Relaxed structures: Pb4CdSe3Te2

In Pb4CdSe3Te2, a fraction x of the Se atoms was replaced by S. Every composition used one cell of 20 atoms with 6 of these sites, and the atoms and the lattice relaxed.

Pb4CdSe3Te2 (C2/m), relaxed in HSE06:
{"group": "C2/m", "cell": {"a": 7.607, "b": 4.391, "c": 18.106, "beta": 98.05}, "sites": [["Cd", "2a", 0, 0, 0], ["Pb", "4i", 0.107, 0.5, 0.819], ["Pb", "4i", 0.2002, 0, 0.598], ["Se", "2d", 0, 0.5, 0.5], ["Se", "4i", 0.1939, 0.5, 0.082], ["Te", "4i", 0.0973, 0, 0.2916]]}

Pb4CdSe3Te2 (C2/m), relaxed in PBEsol:
{"group": "C2/m", "cell": {"a": 7.529, "b": 4.345, "c": 17.874, "beta": 98.08}, "sites": [["Cd", "2a", 0, 0, 0], ["Pb", "4i", 0.1073, 0.5, 0.8198], ["Pb", "4i", 0.2003, 0, 0.598], ["Se", "2d", 0, 0.5, 0.5], ["Se", "4i", 0.1934, 0.5, 0.0811], ["Te", "4i", 0.0972, 0, 0.2912]]}

Pb4CdSe3Te2 (C2/m), relaxed in r2SCAN:
{"group": "C2/m", "cell": {"a": 7.617, "b": 4.397, "c": 18.14, "beta": 98.05}, "sites": [["Cd", "2a", 0, 0, 0], ["Pb", "4i", 0.1071, 0.5, 0.8193], ["Pb", "4i", 0.2002, 0, 0.598], ["Se", "2d", 0, 0.5, 0.5], ["Se", "4i", 0.1938, 0.5, 0.0817], ["Te", "4i", 0.0972, 0, 0.2914]]}

Pb4CdSe2STe2 (Cm), relaxed in PBEsol:
{"group": "Cm", "cell": {"a": 35.258, "b": 4.316, "c": 7.473, "beta": 94.06}, "sites": [["Cd", "2a", 0.0015, 0, 0.9953], ["Cd", "2a", 0.0016, 0.5, 0.5077], ["Pb", "2a", 0.0884, 0, 0.7048], ["Pb", "2a", 0.0903, 0.5, 0.1897], ["Pb", "2a", 0.2008, 0, 0.41], ["Pb", "2a", 0.2028, 0.5, 0.8929], ["Pb", "2a", 0.2974, 0.5, 0.6018], ["Pb", "2a", 0.2977, 0, 0.0938], ["Pb", "2a", 0.4099, 0, 0.8038], ["Pb", "2a", 0.4101, 0.5, 0.3016], ["S", "2a", 0.0413, 0.5, 0.849], ["S", "2a", 0.2496, 0, 0.749], ["Se", "2a", 0.0406, 0, 0.3446], ["Se", "2a", 0.2494, 0.5, 0.2501], ["Se", "2a", 0.4596, 0, 0.1516], ["Se", "2a", 0.4609, 0.5, 0.6555], ["Te", "2a", 0.144, 0.5, 0.549], ["Te", "2a", 0.147, 0, 0.0471], ["Te", "2a", 0.3528, 0, 0.4504], ["Te", "2a", 0.3544, 0.5, 0.9522]]}

Pb4CdSe2STe2 (Cm), relaxed in r2SCAN:
{"group": "Cm", "cell": {"a": 35.798, "b": 4.368, "c": 7.563, "beta": 94.04}, "sites": [["Cd", "2a", 0.002, 0, 0.9944], ["Cd", "2a", 0.0022, 0.5, 0.5108], ["Pb", "2a", 0.0892, 0, 0.7049], ["Pb", "2a", 0.0907, 0.5, 0.1909], ["Pb", "2a", 0.2012, 0, 0.4105], ["Pb", "2a", 0.203, 0.5, 0.8933], ["Pb", "2a", 0.2978, 0.5, 0.6009], ["Pb", "2a", 0.2981, 0, 0.0956], ["Pb", "2a", 0.41, 0, 0.8051], ["Pb", "2a", 0.4102, 0.5, 0.3003], ["S", "2a", 0.0414, 0.5, 0.8485], ["S", "2a", 0.2488, 0, 0.748], ["Se", "2a", 0.0402, 0, 0.3434], ["Se", "2a", 0.2493, 0.5, 0.2498], ["Se", "2a", 0.4584, 0, 0.1501], ["Se", "2a", 0.4605, 0.5, 0.6564], ["Te", "2a", 0.1441, 0.5, 0.5485], ["Te", "2a", 0.1465, 0, 0.0469], ["Te", "2a", 0.3522, 0, 0.4498], ["Te", "2a", 0.3542, 0.5, 0.9519]]}

Pb4CdSeS2Te2 (C2/m), relaxed in PBEsol:
{"group": "C2/m", "cell": {"a": 34.996, "b": 4.287, "c": 7.432, "beta": 94.11}, "sites": [["Cd", "2a", 0, 0, 0], ["Cd", "2d", 0, 0.5, 0.5], ["Pb", "4i", 0.0881, 0, 0.7059], ["Pb", "4i", 0.0903, 0.5, 0.1891], ["Pb", "4i", 0.2025, 0, 0.4066], ["Pb", "4i", 0.2041, 0.5, 0.8979], ["S", "4i", 0.0413, 0.5, 0.8516], ["S", "4i", 0.2497, 0.5, 0.2512], ["Se", "4i", 0.0393, 0, 0.3424], ["Te", "4i", 0.1456, 0.5, 0.5505], ["Te", "4i", 0.1471, 0, 0.0467]]}

Pb4CdSeS2Te2 (C2/m), relaxed in r2SCAN:
{"group": "C2/m", "cell": {"a": 35.53, "b": 4.34, "c": 7.523, "beta": 94.12}, "sites": [["Cd", "2a", 0, 0, 0], ["Cd", "2d", 0, 0.5, 0.5], ["Pb", "4i", 0.0885, 0, 0.7071], ["Pb", "4i", 0.0905, 0.5, 0.1886], ["Pb", "4i", 0.2024, 0, 0.4074], ["Pb", "4i", 0.204, 0.5, 0.897], ["S", "4i", 0.0423, 0.5, 0.8522], ["S", "4i", 0.2497, 0, 0.7487], ["Se", "4i", 0.039, 0, 0.3405], ["Te", "4i", 0.1461, 0.5, 0.5504], ["Te", "4i", 0.1467, 0, 0.0467]]}

Pb8Cd2SeS5Te4 (Cm), relaxed in r2SCAN:
{"group": "Cm", "cell": {"a": 35.46, "b": 4.292, "c": 7.568, "beta": 93.59}, "sites": [["Cd", "2a", 0.0001, 0, 0.003], ["Cd", "2a", 0.4974, 0, 0.4614], ["Pb", "2a", 0.0856, 0, 0.7028], ["Pb", "2a", 0.0884, 0.5, 0.1985], ["Pb", "2a", 0.2008, 0, 0.4038], ["Pb", "2a", 0.2021, 0.5, 0.9014], ["Pb", "2a", 0.2956, 0.5, 0.596], ["Pb", "2a", 0.2957, 0, 0.0989], ["Pb", "2a", 0.4097, 0.5, 0.2915], ["Pb", "2a", 0.4103, 0, 0.7966], ["S", "2a", 0.041, 0, 0.3521], ["S", "2a", 0.044, 0.5, 0.8779], ["S", "2a", 0.251, 0.5, 0.2571], ["S", "2a", 0.2514, 0, 0.7541], ["S", "2a", 0.4606, 0, 0.1402], ["Se", "2a", 0.4636, 0.5, 0.6482], ["Te", "2a", 0.1464, 0.5, 0.5634], ["Te", "2a", 0.1465, 0, 0.0547], ["Te", "2a", 0.3545, 0.5, 0.9492], ["Te", "2a", 0.3553, 0, 0.4492]]}

Pb4CdS3Te2 (C2/m), relaxed in HSE06:
{"group": "C2/m", "cell": {"a": 7.439, "b": 4.297, "c": 17.762, "beta": 98.02}, "sites": [["Cd", "2a", 0, 0, 0], ["Pb", "4i", 0.1091, 0.5, 0.8254], ["Pb", "4i", 0.1993, 0, 0.5951], ["S", "2d", 0, 0.5, 0.5], ["S", "4i", 0.1932, 0.5, 0.079], ["Te", "4i", 0.0968, 0, 0.2899]]}

Pb4CdS3Te2 (C2/m), relaxed in PBEsol:
{"group": "C2/m", "cell": {"a": 7.363, "b": 4.255, "c": 17.531, "beta": 98.04}, "sites": [["Cd", "2a", 0, 0, 0], ["Pb", "4i", 0.1096, 0.5, 0.8266], ["Pb", "4i", 0.1994, 0, 0.595], ["S", "2d", 0, 0.5, 0.5], ["S", "4i", 0.193, 0.5, 0.078], ["Te", "4i", 0.0968, 0, 0.2894]]}

Pb4CdS3Te2 (C2/m), relaxed in r2SCAN:
{"group": "C2/m", "cell": {"a": 7.451, "b": 4.307, "c": 17.775, "beta": 98.02}, "sites": [["Cd", "2a", 0, 0, 0], ["Pb", "4i", 0.109, 0.5, 0.8258], ["Pb", "4i", 0.1992, 0, 0.5951], ["S", "2d", 0, 0.5, 0.5], ["S", "4i", 0.1935, 0.5, 0.0786], ["Te", "4i", 0.097, 0, 0.2897]]}
